Relaxed structures: Ti2RuNiBi2

Biaxial strain was applied to Ti2RuNiBi2 in the (001) plane. Positive strain is tensile. The atoms and the rest of the lattice relaxed, so that the only stress is the imposed one.

Ti2RuNiBi2 (I-42d), relaxed in r2SCAN+SOC:
{"group": "I-42d", "cell": {"a": 6.149, "c": 12.245}, "sites": [["Bi", "8d", 0.2328, 0.25, 0.625], ["Ni", "4b", 0, 0, 0.5], ["Ru", "4a", 0, 0, 0], ["Ti", "8d", 0.2383, 0.75, 0.125]]}

Ti2RuNiBi2 (I-42d), -0.8% biaxial strain in the (001) plane, relaxed in HSE06:
{"group": "I-42d", "cell": {"a": 6.069, "c": 12.278}, "sites": [["Bi", "8d", 0.2328, 0.25, 0.625], ["Ni", "4b", 0, 0, 0.5], ["Ru", "4a", 0, 0, 0], ["Ti", "8d", 0.2375, 0.75, 0.125]]}

Ti2RuNiBi2 (I-42d), -0.8% biaxial strain in the (001) plane, relaxed in PBEsol:
{"group": "I-42d", "cell": {"a": 6.065, "c": 12.269}, "sites": [["Bi", "8d", 0.2335, 0.25, 0.625], ["Ni", "4b", 0, 0, 0.5], ["Ru", "4a", 0, 0, 0], ["Ti", "8d", 0.2397, 0.75, 0.125]]}

Ti2RuNiBi2 (I-42d), -0.8% biaxial strain in the (001) plane, relaxed in r2SCAN:
{"group": "I-42d", "cell": {"a": 6.103, "c": 12.341}, "sites": [["Bi", "8d", 0.2332, 0.25, 0.625], ["Ni", "4b", 0, 0, 0.5], ["Ru", "4a", 0, 0, 0], ["Ti", "8d", 0.2388, 0.75, 0.125]]}

Ti2RuNiBi2 (I-42d), -0.8% biaxial strain in the (001) plane, relaxed in r2SCAN+SOC:
{"group": "I-42d", "cell": {"a": 6.1, "c": 12.335}, "sites": [["Bi", "8d", 0.2329, 0.25, 0.625], ["Ni", "4b", 0, 0, 0.5], ["Ru", "4a", 0, 0, 0], ["Ti", "8d", 0.2387, 0.75, 0.125]]}

Ti2RuNiBi2 (I-42d), +0.8% biaxial strain in the (001) plane, relaxed in HSE06:
{"group": "I-42d", "cell": {"a": 6.166, "c": 12.107}, "sites": [["Bi", "8d", 0.2327, 0.25, 0.625], ["Ni", "4b", 0, 0, 0.5], ["Ru", "4a", 0, 0, 0], ["Ti", "8d", 0.2366, 0.75, 0.125]]}

Ti2RuNiBi2 (I-42d), +0.8% biaxial strain in the (001) plane, relaxed in PBEsol:
{"group": "I-42d", "cell": {"a": 6.163, "c": 12.092}, "sites": [["Bi", "8d", 0.2334, 0.25, 0.625], ["Ni", "4b", 0, 0, 0.5], ["Ru", "4a", 0, 0, 0], ["Ti", "8d", 0.239, 0.75, 0.125]]}

Ti2RuNiBi2 (I-42d), +0.8% biaxial strain in the (001) plane, relaxed in r2SCAN:
{"group": "I-42d", "cell": {"a": 6.201, "c": 12.17}, "sites": [["Bi", "8d", 0.233, 0.25, 0.625], ["Ni", "4b", 0, 0, 0.5], ["Ru", "4a", 0, 0, 0], ["Ti", "8d", 0.2379, 0.75, 0.125]]}

Ti2RuNiBi2 (I-42d), +0.8% biaxial strain in the (001) plane, relaxed in r2SCAN+SOC:
{"group": "I-42d", "cell": {"a": 6.198, "c": 12.16}, "sites": [["Bi", "8d", 0.2327, 0.25, 0.625], ["Ni", "4b", 0, 0, 0.5], ["Ru", "4a", 0, 0, 0], ["Ti", "8d", 0.2378, 0.75, 0.125]]}

Ti2RuNiBi2 (I-42d), +1.6% biaxial strain in the (001) plane, relaxed in HSE06:
{"group": "I-42d", "cell": {"a": 6.215, "c": 12.028}, "sites": [["Bi", "8d", 0.2327, 0.25, 0.625], ["Ni", "4b", 0, 0, 0.5], ["Ru", "4a", 0, 0, 0], ["Ti", "8d", 0.236, 0.75, 0.125]]}

Ti2RuNiBi2 (I-42d), +1.6% biaxial strain in the (001) plane, relaxed in PBEsol:
{"group": "I-42d", "cell": {"a": 6.211, "c": 12.01}, "sites": [["Bi", "8d", 0.2334, 0.25, 0.625], ["Ni", "4b", 0, 0, 0.5], ["Ru", "4a", 0, 0, 0], ["Ti", "8d", 0.2385, 0.75, 0.125]]}

Ti2RuNiBi2 (I-42d), +1.6% biaxial strain in the (001) plane, relaxed in r2SCAN:
{"group": "I-42d", "cell": {"a": 6.25, "c": 12.091}, "sites": [["Bi", "8d", 0.2329, 0.25, 0.625], ["Ni", "4b", 0, 0, 0.5], ["Ru", "4a", 0, 0, 0], ["Ti", "8d", 0.2374, 0.75, 0.125]]}

Ti2RuNiBi2 (I-42d), +1.6% biaxial strain in the (001) plane, relaxed in r2SCAN+SOC:
{"group": "I-42d", "cell": {"a": 6.248, "c": 12.08}, "sites": [["Bi", "8d", 0.2325, 0.25, 0.625], ["Ni", "4b", 0, 0, 0.5], ["Ru", "4a", 0, 0, 0], ["Ti", "8d", 0.2373, 0.75, 0.125]]}

Ti2RuNiBi2 (I-42d), +1.6% biaxial strain in the (001) plane, other dimensions held, relaxed in HSE06:
{"group": "I-42d", "cell": {"a": 6.215, "c": 12.191}, "sites": [["Bi", "8d", 0.2328, 0.25, 0.625], ["Ni", "4b", 0, 0, 0.5], ["Ru", "4a", 0, 0, 0], ["Ti", "8d", 0.2353, 0.75, 0.125]]}

Ti2RuNiBi2 (I-42d), +1.6% biaxial strain in the (001) plane, other dimensions held, relaxed in PBEsol:
{"group": "I-42d", "cell": {"a": 6.211, "c": 12.178}, "sites": [["Bi", "8d", 0.2336, 0.25, 0.625], ["Ni", "4b", 0, 0, 0.5], ["Ru", "4a", 0, 0, 0], ["Ti", "8d", 0.2379, 0.75, 0.125]]}

Ti2RuNiBi2 (I-42d), +1.6% biaxial strain in the (001) plane, other dimensions held, relaxed in r2SCAN:
{"group": "I-42d", "cell": {"a": 6.25, "c": 12.254}, "sites": [["Bi", "8d", 0.2331, 0.25, 0.625], ["Ni", "4b", 0, 0, 0.5], ["Ru", "4a", 0, 0, 0], ["Ti", "8d", 0.2368, 0.75, 0.125]]}

Ti2RuNiBi2 (I-42d), +1.6% biaxial strain in the (001) plane, other dimensions held, relaxed in r2SCAN+SOC:
{"group": "I-42d", "cell": {"a": 6.248, "c": 12.246}, "sites": [["Bi", "8d", 0.2327, 0.25, 0.625], ["Ni", "4b", 0, 0, 0.5], ["Ru", "4a", 0, 0, 0], ["Ti", "8d", 0.2366, 0.75, 0.125]]}
